Computed properties of NbTiS2Se2 (P2/m)

This crystal was modelled from VPtS2Se2 (P2/m; itself made from PtSe2 by substitution) by replacing V by Nb, then replacing Pt by Ti.

We optimised the atoms and lattice with plane-wave r2SCAN+D3(BJ) in VASP, keeping the symmetry. For comparison we relaxed it with PBE+D3(BJ) (VASP).

Computing times, on virtual CPUs of a shared server
Method | k-points | One run
r2SCAN+D3(BJ) (VASP) | 7×11×7 | not given
r2SCAN+D3(BJ) (GPAW) | 7×11×7 | 4.2 min on 8 CPUs
PBE+D3(BJ) (VASP) | 7×11×7 | not given
One run is the wall time to compute the 6-atom cell from scratch, at fixed geometry with those k-points, plus any analysis of its bands, orbitals and charges, which differs between methods.

The density of states is a broadened average over interpolated bands, and can be 20% or more from the value at the Fermi level itself. The formation energy's elemental references include the S8 molecule.

The crystal is monoclinic (P2/m). Its primitive cell in extended XYZ format, in Å:
6
Lattice="6.0095 0 0.0477 0 3.4408 0 0.0781 0 5.967" pbc="T T T"
S 1.511 1.72 4.926
S 4.576 1.72 1.089
Nb 0 0 0
Se 4.454 0 4.024
Se 1.634 0 1.991
Ti 0.039 1.72 2.984

Formation energy (eV/atom): r2SCAN+D3(BJ) gives −1.262, PBE+D3(BJ) gives −1.119
Volume per atom (Å³): r2SCAN+D3(BJ) gives 20.56, PBE+D3(BJ) gives 19.48
Density of states at E_F (states/eV per atom): r2SCAN+D3(BJ) gives 0.44, PBE+D3(BJ) gives 0.46

It has no band gap in r2SCAN+D3(BJ), and the states at the Fermi level are mainly Nb d and Ti d.